Relaxed structures: YBiO2F2

One point defect at a time was put into YBiO2F2: Y vacancy; Bi vacancy; Y-on-Bi antisite. The perfect cell has 24 atoms. Its lattice was held, and the atoms relaxed.

YBiO2F2 (P-4m2), relaxed in PBEsol (GPAW):
{"group": "P-4m2", "cell": {"a": 3.856, "c": 5.549}, "sites": [["Bi", "1c", 0.5, 0.5, 0.5], ["F", "2g", 0, 0.5, 0.7849], ["O", "2g", 0, 0.5, 0.2545], ["Y", "1a", 0, 0, 0]]}

A neutral Y vacancy in YBiO2F2 (P-4m2), 24-atom cell, spin-polarized, relaxed in r2SCAN (VASP):
23
Lattice="0 7.7741 0 -7.7741 0 0 3.887 3.887 5.5825" pbc="T T T"
Y -3.862 0.02 0.015
F -5.839 4.311 0.948
F -1.957 3.552 1.031
F -5.66 7.569 1.214
F -2.078 7.877 1.297
O -4.1 2.088 1.464
O -3.554 5.676 1.54
O 0.125 2.258 1.709
O -0.206 5.581 1.74
Bi 1.935 1.945 2.789
Bi -1.885 2.026 2.769
Bi -1.941 5.821 2.789
Bi 1.854 5.765 2.808
O -1.701 4.086 3.837
O 1.622 3.755 3.868
O -1.796 7.434 4.037
O 1.792 7.98 4.114
F -3.997 5.958 4.28
F -3.689 9.54 4.364
F 0.328 5.837 4.546
F -0.431 9.719 4.629
Y 3.86 7.742 5.562
Y 0.006 7.761 5.58

A neutral Y vacancy in YBiO2F2 (P-4m2), 24-atom cell, spin-polarized, relaxed in PBEsol (GPAW):
23
Lattice="0 7.7127 0 -7.7127 0 0 3.8564 3.8564 5.5495" pbc="T T T"
Y -3.832 0.02 0.016
F -5.793 4.262 0.938
F -1.94 3.546 1.025
F -5.625 7.525 1.201
F -2.054 7.797 1.28
O -4.05 2.066 1.46
O -3.55 5.632 1.536
O 0.122 2.232 1.685
O -0.198 5.541 1.717
Bi 1.92 1.929 2.772
Bi -1.882 1.998 2.754
Bi 1.852 5.731 2.79
Bi -1.926 5.776 2.772
O -1.692 4.047 3.827
O 1.617 3.728 3.859
O -1.782 7.4 4.008
O 1.783 7.9 4.084
F -3.948 5.903 4.264
F -3.676 9.475 4.343
F 0.303 5.789 4.519
F -0.413 9.643 4.606
Y 0.007 7.699 5.547
Y 3.829 7.681 5.528

A neutral Bi vacancy in YBiO2F2 (P-4m2), 24-atom cell, spin-polarized, relaxed in r2SCAN (VASP):
{"group": "I-4m2", "cell": {"a": 7.774, "c": 11.165}, "sites": [["Bi", "2d", 0, 0.5, 0.75], ["Bi", "4e", 0, 0, 0.2554], ["F", "8i", 0, 0.2645, 0.0907], ["F", "8i", 0, 0.3038, 0.5926], ["O", "8i", 0, 0.1952, 0.3805], ["O", "8i", 0, 0.2286, 0.8494], ["Y", "8g", 0.2472, 0.2472, 0.5]]}

A neutral Bi vacancy in YBiO2F2 (P-4m2), 24-atom cell, spin-polarized, relaxed in PBEsol (GPAW):
{"group": "I-4m2", "cell": {"a": 7.713, "c": 11.099}, "sites": [["Bi", "2d", 0, 0.5, 0.75], ["Bi", "4e", 0, 0, 0.2556], ["F", "8i", 0, 0.2652, 0.0915], ["F", "8i", 0, 0.302, 0.5927], ["O", "8i", 0, 0.1967, 0.3806], ["O", "8i", 0, 0.2289, 0.8509], ["Y", "8g", 0.2477, 0.2477, 0.5]]}

A neutral Y-on-Bi antisite in YBiO2F2 (P-4m2), 24-atom cell, relaxed in r2SCAN (VASP):
{"group": "I-4m2", "cell": {"a": 7.774, "c": 11.165}, "sites": [["Bi", "2d", 0, 0.5, 0.75], ["Bi", "4e", 0, 0, 0.2517], ["F", "8i", 0, 0.252, 0.6087], ["F", "8i", 0, 0.2638, 0.1138], ["O", "8i", 0, 0.2485, 0.8748], ["O", "8i", 0, 0.2503, 0.3695], ["Y", "2c", 0, 0.5, 0.25], ["Y", "8g", 0.2499, 0.2499, 0]]}

A neutral Y-on-Bi antisite in YBiO2F2 (P-4m2), 24-atom cell, relaxed in PBEsol (GPAW):
{"group": "I-4m2", "cell": {"a": 7.713, "c": 11.099}, "sites": [["Bi", "2d", 0, 0.5, 0.75], ["Bi", "4e", 0, 0, 0.2515], ["F", "8i", 0, 0.2518, 0.6077], ["F", "8i", 0, 0.264, 0.1133], ["O", "8i", 0, 0.2485, 0.8751], ["O", "8i", 0, 0.251, 0.3694], ["Y", "2c", 0, 0.5, 0.25], ["Y", "8g", 0.2499, 0.2499, 0]]}
